Relaxed structures: ZrScRh10

A uniaxial stress strained ZrScRh10 along [100]. Positive strain is tensile. Indices refer to the conventional cell of the ordered crystal (C2/m). The atoms and the rest of the lattice relaxed, so that the only stress is the imposed one.

ZrScRh10 (C2/m), relaxed in optPBE-vdW (VASP):
{"group": "C2/m", "cell": {"a": 7.801, "b": 7.787, "c": 6.262, "beta": 108.14}, "sites": [["Rh", "4e", 0.25, 0.25, 0], ["Rh", "4i", 0.1653, 0.5, 0.6594], ["Rh", "4i", 0.1654, 0, 0.6632], ["Rh", "8j", 0.0858, 0.2498, 0.3437], ["Sc", "2a", 0, 0, 0], ["Zr", "2b", 0, 0.5, 0]]}

ZrScRh10 (C2/m), relaxed in r2SCAN+SOC (our DFT code):
{"group": "C2/m", "cell": {"a": 7.722, "b": 7.713, "c": 6.202, "beta": 108.13}, "sites": [["Rh", "4e", 0.25, 0.25, 0], ["Rh", "4i", 0.1652, 0.5, 0.6586], ["Rh", "4i", 0.1652, 0, 0.6626], ["Rh", "8j", 0.086, 0.2498, 0.3445], ["Sc", "2a", 0, 0, 0], ["Zr", "2b", 0, 0.5, 0]]}

ZrScRh10 (C2/m), relaxed in HISS (our DFT code):
{"group": "C2/m", "cell": {"a": 7.667, "b": 7.682, "c": 6.149, "beta": 108.18}, "sites": [["Rh", "4e", 0.25, 0.25, 0], ["Rh", "4i", 0.1656, 0, 0.6665], ["Rh", "4i", 0.1666, 0.5, 0.6637], ["Rh", "8j", 0.0858, 0.2498, 0.3441], ["Sc", "2a", 0, 0, 0], ["Zr", "2b", 0, 0.5, 0]]}

ZrScRh10 (C2/m), relaxed in LDA (SIESTA):
{"group": "C2/m", "cell": {"a": 7.64, "b": 7.621, "c": 6.128, "beta": 108.15}, "sites": [["Rh", "4e", 0.25, 0.25, 0], ["Rh", "4i", 0.1648, 0, 0.6621], ["Rh", "4i", 0.1653, 0.5, 0.6583], ["Rh", "8j", 0.0858, 0.2495, 0.3434], ["Sc", "2a", 0, 0, 0], ["Zr", "2b", 0, 0.5, 0]]}

ZrScRh10 (C2/m), -0.75% uniaxial strain along [100], relaxed in r2SCAN (our DFT code):
{"group": "C2/m", "cell": {"a": 7.664, "b": 7.732, "c": 6.212, "beta": 107.96}, "sites": [["Rh", "4e", 0.25, 0.25, 0], ["Rh", "4i", 0.1652, 0, 0.6629], ["Rh", "4i", 0.1653, 0.5, 0.6588], ["Rh", "8j", 0.0861, 0.2499, 0.3447], ["Sc", "2a", 0, 0, 0], ["Zr", "2b", 0, 0.5, 0]]}

ZrScRh10 (C2/m), -0.75% uniaxial strain along [100], relaxed in PBEsol (our DFT code):
{"group": "C2/m", "cell": {"a": 7.621, "b": 7.683, "c": 6.174, "beta": 107.97}, "sites": [["Rh", "4e", 0.25, 0.25, 0], ["Rh", "4i", 0.1649, 0, 0.6615], ["Rh", "4i", 0.165, 0.5, 0.6578], ["Rh", "8j", 0.0859, 0.2499, 0.3439], ["Sc", "2a", 0, 0, 0], ["Zr", "2b", 0, 0.5, 0]]}

ZrScRh10 (C2/m), -0.75% uniaxial strain along [100], relaxed in HSE06 (our DFT code):
{"group": "C2/m", "cell": {"a": 7.633, "b": 7.712, "c": 6.174, "beta": 108.03}, "sites": [["Rh", "4e", 0.25, 0.25, 0], ["Rh", "4i", 0.1655, 0, 0.6656], ["Rh", "4i", 0.1659, 0.5, 0.6615], ["Rh", "8j", 0.086, 0.2498, 0.3447], ["Sc", "2a", 0, 0, 0], ["Zr", "2b", 0, 0.5, 0]]}

ZrScRh10 (C2/m), -0.75% uniaxial strain along [100], relaxed in HISS (our DFT code):
{"group": "C2/m", "cell": {"a": 7.61, "b": 7.701, "c": 6.16, "beta": 108.0}, "sites": [["Rh", "4e", 0.25, 0.25, 0], ["Rh", "4i", 0.1656, 0, 0.6667], ["Rh", "4i", 0.1668, 0.5, 0.664], ["Rh", "8j", 0.086, 0.2498, 0.3445], ["Sc", "2a", 0, 0, 0], ["Zr", "2b", 0, 0.5, 0]]}

ZrScRh10 (C2/m), -1.5% uniaxial strain along [100], relaxed in r2SCAN (our DFT code):
{"group": "C2/m", "cell": {"a": 7.606, "b": 7.754, "c": 6.222, "beta": 107.79}, "sites": [["Rh", "4e", 0.25, 0.25, 0], ["Rh", "4i", 0.1651, 0, 0.663], ["Rh", "4i", 0.1654, 0.5, 0.6589], ["Rh", "8j", 0.0862, 0.25, 0.345], ["Sc", "2a", 0, 0, 0], ["Zr", "2b", 0, 0.5, 0]]}

ZrScRh10 (C2/m), -1.5% uniaxial strain along [100], relaxed in PBEsol (our DFT code):
{"group": "C2/m", "cell": {"a": 7.563, "b": 7.704, "c": 6.184, "beta": 107.8}, "sites": [["Rh", "4e", 0.25, 0.25, 0], ["Rh", "4i", 0.1648, 0, 0.6617], ["Rh", "4i", 0.1652, 0.5, 0.6579], ["Rh", "8j", 0.086, 0.25, 0.3441], ["Sc", "2a", 0, 0, 0], ["Zr", "2b", 0, 0.5, 0]]}

ZrScRh10 (C2/m), -1.5% uniaxial strain along [100], relaxed in HSE06 (our DFT code):
{"group": "C2/m", "cell": {"a": 7.575, "b": 7.731, "c": 6.187, "beta": 107.85}, "sites": [["Rh", "4e", 0.25, 0.25, 0], ["Rh", "4i", 0.1655, 0, 0.6658], ["Rh", "4i", 0.1661, 0.5, 0.6618], ["Rh", "8j", 0.0862, 0.25, 0.3452], ["Sc", "2a", 0, 0, 0], ["Zr", "2b", 0, 0.5, 0]]}

ZrScRh10 (C2/m), -1.5% uniaxial strain along [100], relaxed in HISS (our DFT code):
{"group": "C2/m", "cell": {"a": 7.552, "b": 7.721, "c": 6.172, "beta": 107.82}, "sites": [["Rh", "4e", 0.25, 0.25, 0], ["Rh", "4i", 0.1656, 0, 0.6669], ["Rh", "4i", 0.1669, 0.5, 0.6641], ["Rh", "8j", 0.0861, 0.25, 0.345], ["Sc", "2a", 0, 0, 0], ["Zr", "2b", 0, 0.5, 0]]}

ZrScRh10 (C2/m), -2.25% uniaxial strain along [100], relaxed in r2SCAN (our DFT code):
{"group": "C2/m", "cell": {"a": 7.548, "b": 7.777, "c": 6.233, "beta": 107.61}, "sites": [["Rh", "4e", 0.25, 0.25, 0], ["Rh", "4i", 0.165, 0, 0.6632], ["Rh", "4i", 0.1656, 0.5, 0.659], ["Rh", "8j", 0.0863, 0.2501, 0.3452], ["Sc", "2a", 0, 0, 0], ["Zr", "2b", 0, 0.5, 0]]}

ZrScRh10 (C2/m), -2.25% uniaxial strain along [100], relaxed in PBEsol (our DFT code):
{"group": "C2/m", "cell": {"a": 7.506, "b": 7.726, "c": 6.195, "beta": 107.62}, "sites": [["Rh", "4e", 0.25, 0.25, 0], ["Rh", "4i", 0.1647, 0, 0.6619], ["Rh", "4i", 0.1653, 0.5, 0.658], ["Rh", "8j", 0.0861, 0.2501, 0.3443], ["Sc", "2a", 0, 0, 0], ["Zr", "2b", 0, 0.5, 0]]}

ZrScRh10 (C2/m), -2.25% uniaxial strain along [100], relaxed in optPBE-vdW (VASP):
{"group": "C2/m", "cell": {"a": 7.626, "b": 7.854, "c": 6.292, "beta": 107.62}, "sites": [["Rh", "4e", 0.25, 0.25, 0], ["Rh", "4i", 0.1651, 0, 0.6637], ["Rh", "4i", 0.1657, 0.5, 0.6597], ["Rh", "8j", 0.0861, 0.2501, 0.3443], ["Sc", "2a", 0, 0, 0], ["Zr", "2b", 0, 0.5, 0]]}

ZrScRh10 (C2/m), -2.25% uniaxial strain along [100], relaxed in r2SCAN+SOC (our DFT code):
{"group": "C2/m", "cell": {"a": 7.548, "b": 7.778, "c": 6.233, "beta": 107.61}, "sites": [["Rh", "4e", 0.25, 0.25, 0], ["Rh", "4i", 0.165, 0, 0.6632], ["Rh", "4i", 0.1656, 0.5, 0.659], ["Rh", "8j", 0.0862, 0.2501, 0.3451], ["Sc", "2a", 0, 0, 0], ["Zr", "2b", 0, 0.5, 0]]}

ZrScRh10 (C2/m), -2.25% uniaxial strain along [100], relaxed in HSE06 (our DFT code):
{"group": "C2/m", "cell": {"a": 7.517, "b": 7.753, "c": 6.2, "beta": 107.66}, "sites": [["Rh", "4e", 0.25, 0.25, 0], ["Rh", "4i", 0.1655, 0, 0.666], ["Rh", "4i", 0.1663, 0.5, 0.662], ["Rh", "8j", 0.0863, 0.2502, 0.3457], ["Sc", "2a", 0, 0, 0], ["Zr", "2b", 0, 0.5, 0]]}

ZrScRh10 (C2/m), -2.25% uniaxial strain along [100], relaxed in HISS (our DFT code):
{"group": "C2/m", "cell": {"a": 7.495, "b": 7.743, "c": 6.184, "beta": 107.65}, "sites": [["Rh", "4e", 0.25, 0.25, 0], ["Rh", "4i", 0.1656, 0, 0.667], ["Rh", "4i", 0.167, 0.5, 0.6643], ["Rh", "8j", 0.0862, 0.2501, 0.3453], ["Sc", "2a", 0, 0, 0], ["Zr", "2b", 0, 0.5, 0]]}

ZrScRh10 (C2/m), -2.25% uniaxial strain along [100], relaxed in LDA (SIESTA):
{"group": "C2/m", "cell": {"a": 7.468, "b": 7.686, "c": 6.16, "beta": 107.64}, "sites": [["Rh", "4e", 0.25, 0.25, 0], ["Rh", "4i", 0.1646, 0, 0.6626], ["Rh", "4i", 0.1657, 0.5, 0.6585], ["Rh", "8j", 0.086, 0.2499, 0.344], ["Sc", "2a", 0, 0, 0], ["Zr", "2b", 0, 0.5, 0]]}

ZrScRh10 (C2/m), -2.25% uniaxial strain along [100], other dimensions held, relaxed in r2SCAN (our DFT code):
{"group": "C2/m", "cell": {"a": 7.548, "b": 7.711, "c": 6.188, "beta": 107.75}, "sites": [["Rh", "4e", 0.25, 0.25, 0], ["Rh", "4i", 0.165, 0, 0.6632], ["Rh", "4i", 0.1656, 0.5, 0.6591], ["Rh", "8j", 0.086, 0.2499, 0.3443], ["Sc", "2a", 0, 0, 0], ["Zr", "2b", 0, 0.5, 0]]}

ZrScRh10 (C2/m), -2.25% uniaxial strain along [100], other dimensions held, relaxed in PBEsol (our DFT code):
{"group": "C2/m", "cell": {"a": 7.506, "b": 7.662, "c": 6.151, "beta": 107.76}, "sites": [["Rh", "4e", 0.25, 0.25, 0], ["Rh", "4i", 0.1647, 0, 0.6621], ["Rh", "4i", 0.1654, 0.5, 0.6583], ["Rh", "8j", 0.0859, 0.2499, 0.3435], ["Sc", "2a", 0, 0, 0], ["Zr", "2b", 0, 0.5, 0]]}

ZrScRh10 (C2/m), -2.25% uniaxial strain along [100], other dimensions held, relaxed in HSE06 (our DFT code):
{"group": "C2/m", "cell": {"a": 7.517, "b": 7.693, "c": 6.149, "beta": 107.83}, "sites": [["Rh", "4e", 0.25, 0.25, 0], ["Rh", "4i", 0.1653, 0, 0.6658], ["Rh", "4i", 0.1663, 0.5, 0.6617], ["Rh", "8j", 0.086, 0.2499, 0.3446], ["Sc", "2a", 0, 0, 0], ["Zr", "2b", 0, 0.5, 0]]}

ZrScRh10 (C2/m), -2.25% uniaxial strain along [100], other dimensions held, relaxed in HISS (our DFT code):
{"group": "C2/m", "cell": {"a": 7.495, "b": 7.682, "c": 6.135, "beta": 107.8}, "sites": [["Rh", "4e", 0.25, 0.25, 0], ["Rh", "4i", 0.1654, 0, 0.6669], ["Rh", "4i", 0.167, 0.5, 0.664], ["Rh", "8j", 0.086, 0.2499, 0.3444], ["Sc", "2a", 0, 0, 0], ["Zr", "2b", 0, 0.5, 0]]}
